Relaxed structures: Ba3Y4O9

In Ba3Y4O9, a fraction x of the Y atoms was replaced by La. Every composition used one cell of 16 atoms with 4 of these sites, and the atoms and the lattice relaxed.

Ba3LaY3O9 (R3), relaxed in r2SCAN:
{"group": "R3", "cell": {"a": 6.129, "c": 26.23}, "sites": [["Ba", "3a", 0, 0, 0.1622], ["Ba", "3a", 0, 0, 0.5624], ["Ba", "3a", 0, 0, 0.9993], ["La", "3a", 0, 0, 0.3011], ["O", "9b", 0.0051, 0.4294, 0.5805], ["O", "9b", 0.0171, 0.611, 0.0353], ["O", "9b", 0.1067, 0.346, 0.473], ["Y", "3a", 0, 0, 0.4261], ["Y", "3a", 0, 0, 0.7416], ["Y", "3a", 0, 0, 0.8641]]}

Ba3La2Y2O9 (R3), relaxed in r2SCAN:
{"group": "R3", "cell": {"a": 6.213, "c": 26.498}, "sites": [["Ba", "3a", 0, 0, 0.3947], ["Ba", "3a", 0, 0, 0.83], ["Ba", "3a", 0, 0, 0.9998], ["La", "3a", 0, 0, 0.1351], ["La", "3a", 0, 0, 0.5748], ["O", "9b", 0.0008, 0.4261, 0.4137], ["O", "9b", 0.0343, 0.6316, 0.8687], ["O", "9b", 0.129, 0.793, 0.3115], ["Y", "3a", 0, 0, 0.2616], ["Y", "3a", 0, 0, 0.6994]]}

Ba3La3YO9 (R3), relaxed in r2SCAN:
{"group": "R3", "cell": {"a": 6.287, "c": 26.882}, "sites": [["Ba", "3a", 0, 0, 0.1649], ["Ba", "3a", 0, 0, 0.5607], ["Ba", "3a", 0, 0, 0.997], ["La", "3a", 0, 0, 0.3014], ["La", "3a", 0, 0, 0.738], ["La", "3a", 0, 0, 0.8651], ["O", "9b", 0.0056, 0.572, 0.1412], ["O", "9b", 0.0313, 0.6266, 0.0334], ["O", "9b", 0.0758, 0.34, 0.9152], ["Y", "3a", 0, 0, 0.4265]]}
